Relaxed structures: MgGa2SiN4

In MgGa2SiN4, every Ga atom was replaced by B, Sc, Y or In. Each began in the structure of MgGa2SiN4, and the atoms and the lattice relaxed within its symmetry.

MgGa2SiN4 (I-42m), relaxed in r2SCAN (VASP):
{"group": "I-42m", "cell": {"a": 4.54, "c": 8.514}, "sites": [["Ga", "4d", 0, 0.5, 0.25], ["Mg", "2a", 0, 0, 0], ["N", "8i", 0.2212, 0.2212, 0.6204], ["Si", "2b", 0, 0, 0.5]]}

MgGa2SiN4 (I-42m), relaxed in PBEsol (VASP):
{"group": "I-42m", "cell": {"a": 4.544, "c": 8.5}, "sites": [["Ga", "4d", 0, 0.5, 0.25], ["Mg", "2a", 0, 0, 0], ["N", "8i", 0.2215, 0.2215, 0.621], ["Si", "2b", 0, 0, 0.5]]}

MgB2SiN4 (I-42m), relaxed in PBEsol (VASP):
{"group": "I-42m", "cell": {"a": 3.996, "c": 8.075}, "sites": [["B", "4d", 0, 0.5, 0.25], ["Mg", "2a", 0, 0, 0], ["N", "8i", 0.2285, 0.2285, 0.6456], ["Si", "2b", 0, 0, 0.5]]}

MgSc2SiN4 (I-42m), relaxed in r2SCAN (VASP):
{"group": "I-42m", "cell": {"a": 4.743, "c": 8.969}, "sites": [["Mg", "2a", 0, 0, 0], ["N", "8i", 0.2165, 0.2165, 0.6131], ["Sc", "4d", 0, 0.5, 0.25], ["Si", "2b", 0, 0, 0.5]]}

MgSc2SiN4 (I-42m), relaxed in PBEsol (VASP):
{"group": "I-42m", "cell": {"a": 4.731, "c": 8.947}, "sites": [["Mg", "2a", 0, 0, 0], ["N", "8i", 0.2169, 0.2169, 0.6143], ["Sc", "4d", 0, 0.5, 0.25], ["Si", "2b", 0, 0, 0.5]]}

MgY2SiN4 (I-42m), relaxed in PBEsol (VASP):
{"group": "I-42m", "cell": {"a": 4.993, "c": 9.101}, "sites": [["Mg", "2a", 0, 0, 0], ["N", "8i", 0.2143, 0.2143, 0.6046], ["Si", "2b", 0, 0, 0.5], ["Y", "4d", 0, 0.5, 0.25]]}

MgSc2SiN4 (I-42m), held on the lattice of MgGa2SiN4, relaxed in r2SCAN (VASP):
{"group": "I-42m", "cell": {"a": 4.54, "c": 8.515}, "sites": [["Mg", "2a", 0, 0, 0], ["N", "8i", 0.2224, 0.2224, 0.6109], ["Sc", "4d", 0, 0.5, 0.25], ["Si", "2b", 0, 0, 0.5]]}

MgSc2SiN4 (I-42m), held on the lattice of MgGa2SiN4, relaxed in PBEsol (VASP):
{"group": "I-42m", "cell": {"a": 4.544, "c": 8.5}, "sites": [["Mg", "2a", 0, 0, 0], ["N", "8i", 0.2226, 0.2226, 0.6121], ["Sc", "4d", 0, 0.5, 0.25], ["Si", "2b", 0, 0, 0.5]]}
